Relaxed structures: Sc4SeTe5

Sheets with different numbers of (001) layers were taken from layered Sc4SeTe5, stacked as in the bulk. Indices refer to the conventional cell of the ordered crystal (Cm). Each sheet stands free in vacuum, and its atoms and in-plane lattice relaxed.

A sheet of Sc4SeTe5 (Cm), 1 layer, relaxed in rev-vdW-DF2 (Quantum ESPRESSO):
10
Lattice="7.6235 0 0 -0.9747 3.7297 0 0 0 20.1994" pbc="T T F"
Te 3.177 0.83 6.474
Te 6.561 1.715 6.937
Sc 1.082 0.283 8.134
Sc 4.071 3.056 8.138
Te 1.665 2.427 9.932
Se 5.021 1.312 10.288
Sc 5.504 3.43 11.885
Sc 2.593 0.678 12.194
Te 0.019 1.997 13.216
Te 3.55 2.92 13.743

A sheet of Sc4SeTe5 (Cm), 2 layers, relaxed in rev-vdW-DF2 (Quantum ESPRESSO):
20
Lattice="7.6168 -0.002 0 -0.9748 3.7301 0 0 0 30.0941" pbc="T T F"
Te 3.171 0.829 6.451
Te 6.56 1.714 6.901
Sc 1.08 0.282 8.114
Sc 4.07 3.056 8.108
Te 1.656 2.425 9.92
Se 5.024 1.313 10.244
Sc 5.534 3.439 11.817
Sc 2.59 0.677 12.186
Te 0.011 1.995 13.207
Te 3.585 2.929 13.681
Te 1.868 0.488 16.415
Te 5.291 1.383 16.85
Sc 2.793 2.722 18.047
Sc 6.425 3.671 18.094
Te 0.404 2.098 19.864
Se 3.763 0.983 20.194
Sc 4.217 3.095 21.803
Sc 1.304 0.341 22.127
Te 6.352 1.66 23.142
Te 2.268 2.585 23.666
